Orthorhombic SrPb2Hf3O9 from first principles

The starting structure is that of PbHfO3 (Pm-3m), with 1/3 of the Pb replaced by Sr in one ordered arrangement.

Method
We optimised the atoms and lattice with plane-wave HSE06 in VASP, keeping the symmetry. For comparison we relaxed it with r2SCAN (VASP) and the machine-learned potential MACE-MPA-0.

Computing times, on virtual CPUs of a shared Intel Xeon server
Method | k-points | One run
HSE06 (VASP) | 2×2×3 | 7.5 min on 16 CPUs
r2SCAN (VASP) | 4×4×6 | 3.8 min on 6 CPUs
mBJ (VASP) | 4×4×6 | 4 min on 4 CPUs
SOGGA11-X (VASP) | 3×3×3 | 17 min on 16 CPUs
MACE-MPA-0 | n/a | under 1 s on 1 CPU
One run is the wall time to compute the 15-atom cell from scratch, at fixed geometry with those k-points, plus any analysis of its bands, orbitals and charges, which differs between methods. Semilocal runs correct the energies, forces and stresses of HSE06 (VASP) for a coarse k-mesh, and a single run's time leaves them out.

A machine-learned potential finds that this structure, once disturbed, distorts and gains at least 24 meV per atom. Spin-orbit coupling is left out of the properties listed below, though the crystal holds Pb. The HSE06 k-mesh is coarse, which can put its gap about 0.1 eV off.

Structure
The crystal is orthorhombic (Cmmm). Its primitive cell in fractional coordinates:
a, b, c = 9.199, 9.199, 4.108 Å; α, β, γ = 90°, 90°, 143.18°
O 0.8389 0.1611 0
O 0.1665 0.3316 0.5
O 0.6684 0.8335 0.5
O 0.1611 0.8389 0
O 0.5 0 0.5
O 0 0.5 0.5
O 0.5 0.5 0
O 0.8335 0.6684 0.5
O 0.3316 0.1665 0.5
Sr 0 0 0
Hf 0.8328 0.1672 0.5
Hf 0.1672 0.8328 0.5
Hf 0.5 0.5 0.5
Pb 0.338 0.662 0
Pb 0.662 0.338 0

Properties
Band gap (eV): HSE06 gives 4.34, r2SCAN gives 3.56
Formation energy (eV/atom): HSE06 gives −2.931, r2SCAN gives −3.125, MACE-MPA-0 gives −2.978
Volume per atom (Å³): HSE06 gives 13.89, r2SCAN gives 13.93, MACE-MPA-0 gives 14.31
Harmonic-mean electron mass (m_e): r2SCAN gives 0.574

SOGGA11-X typically makes a semiconductor's gap 1.6 eV too wide. The hybrid SOGGA11-X in the program VASP disagrees on the band gap, giving 6.30 eV.

Stability
At 0 K, MACE-MPA-0 finds it unstable, with imaginary vibration at the zone centre (down to 103i cm⁻¹).